Relaxed structures: SnSiGe2

Biaxial strain was applied to SnSiGe2 in the (100) plane. Positive strain is tensile. Indices refer to the conventional cell of the ordered crystal (Pm). On the cubic axes of the simpler crystal in which Si and Sn aren't told apart, (100) is of the type {211}. The atoms and the rest of the lattice relaxed, so that the only stress is the imposed one.

SnSiGe2 (Pm), relaxed in r2SCAN (VASP):
{"group": "Pm", "cell": {"a": 7.149, "b": 4.121, "c": 10.117, "beta": 90.05}, "sites": [["Ge", "1a", 0.0194, 0, 0.2536], ["Ge", "1a", 0.3326, 0, 0.5824], ["Ge", "1a", 0.6645, 0, 0.9053], ["Ge", "1b", 0.1705, 0.5, 0.894], ["Ge", "1b", 0.4817, 0.5, 0.2624], ["Ge", "1b", 0.8324, 0.5, 0.5997], ["Si", "1a", 0.3326, 0, 0.3412], ["Si", "1a", 0.6635, 0, 0.668], ["Si", "1b", 0.1683, 0.5, 0.6589], ["Sn", "1a", 0.0047, 0, 0.9925], ["Sn", "1b", 0.4963, 0.5, 0.0017], ["Sn", "1b", 0.8334, 0.5, 0.3404]]}

SnSiGe2 (Pm), -1.5% biaxial strain in the (100) plane, relaxed in r2SCAN (VASP):
{"group": "Pm", "cell": {"a": 7.21, "b": 4.06, "c": 9.96, "beta": 90.39}, "sites": [["Ge", "1a", 0.021, 0, 0.2545], ["Ge", "1a", 0.3333, 0, 0.5833], ["Ge", "1a", 0.6659, 0, 0.906], ["Ge", "1b", 0.1712, 0.5, 0.8941], ["Ge", "1b", 0.4821, 0.5, 0.2629], ["Ge", "1b", 0.8329, 0.5, 0.6002], ["Si", "1a", 0.3325, 0, 0.3412], ["Si", "1a", 0.6633, 0, 0.6673], ["Si", "1b", 0.1674, 0.5, 0.6576], ["Sn", "1a", 0.0035, 0, 0.9924], ["Sn", "1b", 0.4949, 0.5, 0.0012], ["Sn", "1b", 0.832, 0.5, 0.3393]]}

SnSiGe2 (Pm), -1.5% biaxial strain in the (100) plane, relaxed in PBE (Quantum ESPRESSO):
{"group": "Pm", "cell": {"a": 7.298, "b": 4.11, "c": 10.076, "beta": 90.39}, "sites": [["Ge", "1a", 0.0216, 0, 0.2546], ["Ge", "1a", 0.3333, 0, 0.5835], ["Ge", "1a", 0.6656, 0, 0.9055], ["Ge", "1b", 0.1714, 0.5, 0.8933], ["Ge", "1b", 0.482, 0.5, 0.2635], ["Ge", "1b", 0.833, 0.5, 0.601], ["Si", "1a", 0.3325, 0, 0.3415], ["Si", "1a", 0.6632, 0, 0.6668], ["Si", "1b", 0.1675, 0.5, 0.6569], ["Sn", "1a", 0.0032, 0, 0.9922], ["Sn", "1b", 0.4943, 0.5, 0.0015], ["Sn", "1b", 0.8323, 0.5, 0.3398]]}

SnSiGe2 (Pm), -0.75% biaxial strain in the (100) plane, relaxed in r2SCAN (VASP):
{"group": "Pm", "cell": {"a": 7.178, "b": 4.091, "c": 10.036, "beta": 90.22}, "sites": [["Ge", "1a", 0.0202, 0, 0.2541], ["Ge", "1a", 0.3329, 0, 0.5829], ["Ge", "1a", 0.6653, 0, 0.9057], ["Ge", "1b", 0.1709, 0.5, 0.894], ["Ge", "1b", 0.4819, 0.5, 0.2626], ["Ge", "1b", 0.8326, 0.5, 0.5999], ["Si", "1a", 0.3325, 0, 0.3412], ["Si", "1a", 0.6634, 0, 0.6677], ["Si", "1b", 0.1678, 0.5, 0.6583], ["Sn", "1a", 0.0042, 0, 0.9924], ["Sn", "1b", 0.4956, 0.5, 0.0014], ["Sn", "1b", 0.8326, 0.5, 0.3398]]}

SnSiGe2 (Pm), -0.75% biaxial strain in the (100) plane, relaxed in PBE (Quantum ESPRESSO):
{"group": "Pm", "cell": {"a": 7.266, "b": 4.141, "c": 10.153, "beta": 90.22}, "sites": [["Ge", "1a", 0.0207, 0, 0.2541], ["Ge", "1a", 0.333, 0, 0.5832], ["Ge", "1a", 0.6649, 0, 0.9051], ["Ge", "1b", 0.171, 0.5, 0.8932], ["Ge", "1b", 0.4816, 0.5, 0.2633], ["Ge", "1b", 0.8328, 0.5, 0.6007], ["Si", "1a", 0.3325, 0, 0.3415], ["Si", "1a", 0.6634, 0, 0.6671], ["Si", "1b", 0.168, 0.5, 0.6574], ["Sn", "1a", 0.004, 0, 0.9923], ["Sn", "1b", 0.4952, 0.5, 0.0018], ["Sn", "1b", 0.8329, 0.5, 0.3403]]}

SnSiGe2 (Pm), +0.75% biaxial strain in the (100) plane, relaxed in r2SCAN (VASP):
{"group": "Pm", "cell": {"a": 7.12, "b": 4.153, "c": 10.188, "beta": 90.11}, "sites": [["Ge", "1a", 0.0188, 0, 0.7468], ["Ge", "1a", 0.3323, 0, 0.4178], ["Ge", "1a", 0.6636, 0, 0.095], ["Ge", "1b", 0.17, 0.5, 0.1061], ["Ge", "1b", 0.4816, 0.5, 0.7377], ["Ge", "1b", 0.8322, 0.5, 0.4005], ["Si", "1a", 0.3328, 0, 0.6588], ["Si", "1a", 0.6637, 0, 0.3318], ["Si", "1b", 0.1687, 0.5, 0.3406], ["Sn", "1a", 0.0052, 0, 0.0076], ["Sn", "1b", 0.4969, 0.5, 0.9981], ["Sn", "1b", 0.8342, 0.5, 0.6592]]}

SnSiGe2 (Pm), +0.75% biaxial strain in the (100) plane, relaxed in PBE (Quantum ESPRESSO):
{"group": "Pm", "cell": {"a": 7.205, "b": 4.203, "c": 10.306, "beta": 90.11}, "sites": [["Ge", "1a", 0.0193, 0, 0.7465], ["Ge", "1a", 0.3324, 0, 0.4175], ["Ge", "1a", 0.6633, 0, 0.0956], ["Ge", "1b", 0.1699, 0.5, 0.1071], ["Ge", "1b", 0.4811, 0.5, 0.7372], ["Ge", "1b", 0.8323, 0.5, 0.3998], ["Si", "1a", 0.3328, 0, 0.6583], ["Si", "1a", 0.6638, 0, 0.3323], ["Si", "1b", 0.1689, 0.5, 0.3414], ["Sn", "1a", 0.0054, 0, 0.0076], ["Sn", "1b", 0.4966, 0.5, 0.9978], ["Sn", "1b", 0.8342, 0.5, 0.6589]]}

SnSiGe2 (Pm), +1.5% biaxial strain in the (100) plane, relaxed in r2SCAN (VASP):
{"group": "Pm", "cell": {"a": 7.094, "b": 4.184, "c": 10.264, "beta": 90.26}, "sites": [["Ge", "1a", 0.0183, 0, 0.7472], ["Ge", "1a", 0.332, 0, 0.4181], ["Ge", "1a", 0.6626, 0, 0.0953], ["Ge", "1b", 0.1695, 0.5, 0.1062], ["Ge", "1b", 0.4816, 0.5, 0.7378], ["Ge", "1b", 0.832, 0.5, 0.4006], ["Si", "1a", 0.333, 0, 0.6587], ["Si", "1a", 0.6638, 0, 0.3316], ["Si", "1b", 0.1691, 0.5, 0.3402], ["Sn", "1a", 0.0056, 0, 0.0077], ["Sn", "1b", 0.4974, 0.5, 0.9979], ["Sn", "1b", 0.8351, 0.5, 0.6588]]}

SnSiGe2 (Pm), +1.5% biaxial strain in the (100) plane, relaxed in PBE (Quantum ESPRESSO):
{"group": "Pm", "cell": {"a": 7.173, "b": 4.235, "c": 10.383, "beta": 90.26}, "sites": [["Ge", "1a", 0.0187, 0, 0.7467], ["Ge", "1a", 0.3321, 0, 0.4177], ["Ge", "1a", 0.6623, 0, 0.096], ["Ge", "1b", 0.1692, 0.5, 0.1073], ["Ge", "1b", 0.4808, 0.5, 0.7374], ["Ge", "1b", 0.8321, 0.5, 0.4001], ["Si", "1a", 0.3331, 0, 0.6583], ["Si", "1a", 0.6641, 0, 0.3321], ["Si", "1b", 0.1694, 0.5, 0.341], ["Sn", "1a", 0.006, 0, 0.0074], ["Sn", "1b", 0.4972, 0.5, 0.9975], ["Sn", "1b", 0.835, 0.5, 0.6585]]}

SnSiGe2 (Pm), +1.5% biaxial strain in the (100) plane, other dimensions held, relaxed in r2SCAN (VASP):
{"group": "Pm", "cell": {"a": 7.15, "b": 4.184, "c": 10.263, "beta": 90.14}, "sites": [["Ge", "1a", 0.0181, 0, 0.2531], ["Ge", "1a", 0.3321, 0, 0.5822], ["Ge", "1a", 0.6635, 0, 0.9049], ["Ge", "1b", 0.1698, 0.5, 0.894], ["Ge", "1b", 0.4813, 0.5, 0.2621], ["Ge", "1b", 0.8321, 0.5, 0.5994], ["Si", "1a", 0.3326, 0, 0.3412], ["Si", "1a", 0.664, 0, 0.6684], ["Si", "1b", 0.1688, 0.5, 0.6598], ["Sn", "1a", 0.0057, 0, 0.9922], ["Sn", "1b", 0.4975, 0.5, 0.0017], ["Sn", "1b", 0.8345, 0.5, 0.3409]]}

SnSiGe2 (Pm), +1.5% biaxial strain in the (100) plane, other dimensions held, relaxed in PBE (Quantum ESPRESSO):
{"group": "Pm", "cell": {"a": 7.243, "b": 4.235, "c": 10.383, "beta": 90.01}, "sites": [["Ge", "1a", 0.019, 0, 0.7464], ["Ge", "1a", 0.3322, 0, 0.4175], ["Ge", "1a", 0.6631, 0, 0.0957], ["Ge", "1b", 0.1696, 0.5, 0.1069], ["Ge", "1b", 0.4811, 0.5, 0.7374], ["Ge", "1b", 0.8324, 0.5, 0.4], ["Si", "1a", 0.3327, 0, 0.6584], ["Si", "1a", 0.6641, 0, 0.3321], ["Si", "1b", 0.1689, 0.5, 0.341], ["Sn", "1a", 0.0056, 0, 0.0076], ["Sn", "1b", 0.4968, 0.5, 0.9981], ["Sn", "1b", 0.8345, 0.5, 0.6589]]}
